Relaxed structures: Ag2SnSe3

Films of Ag2SnSe3 with (010) faces were cut to different thicknesses. Each has the bulk's composition, and bare surfaces. Indices refer to the conventional cell of the ordered crystal (Imm2). On the cubic axes of the simpler crystal in which Ag and Sn aren't told apart, (010) is of the type {110}. The in-plane lattice was held at the bulk's, and all atoms relaxed.

Ag2SnSe3 (Imm2), relaxed in r2SCAN (VASP):
{"group": "Imm2", "cell": {"a": 4.249, "b": 12.725, "c": 6.177}, "sites": [["Ag", "4d", 0, 0.3348, 0.0004], ["Se", "2b", 0, 0.5, 0.2718], ["Se", "4d", 0, 0.167, 0.252], ["Sn", "2a", 0, 0, 0.0339]]}

Ag2SnSe3 (Imm2), relaxed in PBEsol (VASP):
{"group": "Imm2", "cell": {"a": 4.267, "b": 12.593, "c": 6.019}, "sites": [["Ag", "4d", 0, 0.3345, 0.002], ["Se", "2b", 0, 0.5, 0.7351], ["Se", "4d", 0, 0.1697, 0.7413], ["Sn", "2a", 0, 0, 0.9679]]}

The (010) surface of Ag2SnSe3 (Imm2), 6.3 Å film, relaxed in r2SCAN (VASP):
6
Lattice="4.2494 0 0 0 6.1775 0 0 0 17.2734" pbc="T T F"
Se 2.125 1.521 6.423
Ag 0 0.211 7.089
Sn 2.125 2.678 8.637
Se 0 4.295 8.637
Ag 0 0.211 10.184
Se 2.125 1.521 10.851

The (010) surface of Ag2SnSe3 (Imm2), 6.3 Å film, relaxed in PBEsol (VASP):
6
Lattice="4.2672 0 0 0 6.0187 0 0 0 17.2734" pbc="T T F"
Se 2.134 1.438 6.414
Ag 0 0.239 7.093
Sn 2.134 2.604 8.637
Se 0 4.21 8.637
Ag 0 0.239 10.18
Se 2.134 1.438 10.86

The (010) surface of Ag2SnSe3 (Imm2), 12.6 Å film, relaxed in r2SCAN (VASP):
12
Lattice="4.2494 0 0 0 6.1775 0 0 0 23.57" pbc="T T F"
Se 2.125 1.548 6.395
Ag 0 0.286 7.161
Sn 2.125 2.781 8.558
Se 0 4.384 8.688
Se 2.125 1.474 10.72
Ag 0 6.142 10.737
Ag 2.125 3.053 12.833
Se 0 4.563 12.85
Se 2.125 1.295 14.882
Sn 0 5.87 15.012
Ag 2.125 3.375 16.409
Se 0 4.637 17.175

The (010) surface of Ag2SnSe3 (Imm2), 12.6 Å film, relaxed in PBEsol (VASP):
12
Lattice="4.2672 0 0 0 6.0187 0 0 0 23.57" pbc="T T F"
Se 2.134 1.467 6.423
Ag 0 0.317 7.193
Sn 2.134 2.709 8.594
Se 0 4.3 8.723
Ag 0 5.997 10.74
Se 2.134 1.397 10.774
Ag 2.134 2.988 12.83
Se 0 4.407 12.796
Se 2.134 1.29 14.847
Sn 0 5.718 14.976
Ag 2.134 3.326 16.377
Se 0 4.477 17.147

The (010) surface of Ag2SnSe3 (Imm2), 18.9 Å film, relaxed in r2SCAN (VASP):
18
Lattice="4.2494 0 0 0 6.1775 0 0 0 29.8666" pbc="T T F"
Se 2.125 1.564 6.369
Ag 0 0.303 7.135
Sn 2.125 2.793 8.534
Se 0 4.396 8.653
Se 2.125 1.491 10.697
Ag 0 6.158 10.689
Ag 2.125 3.055 12.821
Se 0 4.589 12.811
Se 2.125 1.383 14.933
Sn 0 5.941 14.933
Ag 2.125 3.055 17.046
Se 0 4.589 17.056
Se 2.125 1.491 19.17
Ag 0 6.158 19.177
Se 0 4.396 21.213
Sn 2.125 2.793 21.333
Ag 0 0.303 22.732
Se 2.125 1.564 23.498

The (010) surface of Ag2SnSe3 (Imm2), 18.9 Å film, relaxed in PBEsol (VASP):
18
Lattice="4.2672 0 0 0 6.0187 0 0 0 29.8666" pbc="T T F"
Se 2.134 1.482 6.426
Ag 0 0.33 7.195
Sn 2.134 2.721 8.599
Se 0 4.311 8.72
Ag 0 6.011 10.727
Se 2.134 1.411 10.779
Ag 2.134 2.994 12.84
Se 0 4.434 12.797
Se 2.134 1.393 14.933
Sn 0 5.802 14.933
Ag 2.134 2.994 17.026
Se 0 4.434 17.069
Se 2.134 1.411 19.088
Ag 0 6.011 19.139
Se 0 4.311 21.147
Sn 2.134 2.721 21.268
Ag 0 0.33 22.672
Se 2.134 1.482 23.441
